Ti2MoCo3Si3 (Amm2)

The starting structure is that of TiCoSi (P-62m), with 1/3 of the Ti replaced by Mo in one ordered arrangement.

VASP relaxed the cell in r2SCAN, with PBE PAW potentials (Si, Ti_sv, Co, Mo_sv), a 450 eV cutoff, Gaussian smearing of 0.1 eV. A copy was also relaxed with PBEsol (VASP) and the machine-learned potential PET-OMat-S.

Computing times, on virtual CPUs of a shared Intel Xeon server
Method | k-points | One run
r2SCAN (VASP) | 10×7×7 | not given
r2SCAN (GPAW) | 10×7×7 | 4.4 min on 8 CPUs
PBEsol (VASP) | 10×7×7 | not given
TM (VASP) | 10×7×7 | not given
PET-OMat-S | n/a | under 1 s on 1 CPU
One run is the wall time to compute the 9-atom cell from scratch, at fixed geometry with those k-points, plus any analysis of its bands, orbitals and charges, which differs between methods.

The properties listed below are for a state with no moment on Co. The density of states is a broadened average over interpolated bands, and can be 20% or more from the value at the Fermi level itself.

data_Ti2MoCo3Si3
_symmetry_space_group_name_H-M 'Amm2'
_symmetry_Int_Tables_number 38
_cell_length_a 3.626
_cell_length_b 10.243
_cell_length_c 6.115
_cell_angle_alpha 90
_cell_angle_beta 90
_cell_angle_gamma 90
loop_
_atom_site_label
_atom_site_fract_x
_atom_site_fract_y
_atom_site_fract_z
Si1 0 0.3371 0.0023
Si2 0.5 0 0.9864
Ti1 0.5 0.2105 0.2174
Co1 0 0.3741 0.3797
Co2 0 0 0.2337
Mo1 0.5 0 0.5811

At 0 K, PET-OMat-S finds it unstable, with imaginary vibration in a supercell of 72 atoms (down to 56i cm⁻¹).

Property | r2SCAN | PBEsol | PET-OMat-S
Formation energy (eV/atom) | −0.632 | −0.755 | −0.681
Volume per atom (Å³) | 12.62 | 12.47 | 12.86
Bulk modulus (GPa) | n/a | n/a | 197
Density of states within 0.4 eV of E_F (states/eV per atom) | 0.71 | 0.79 | n/a

It has no band gap in r2SCAN.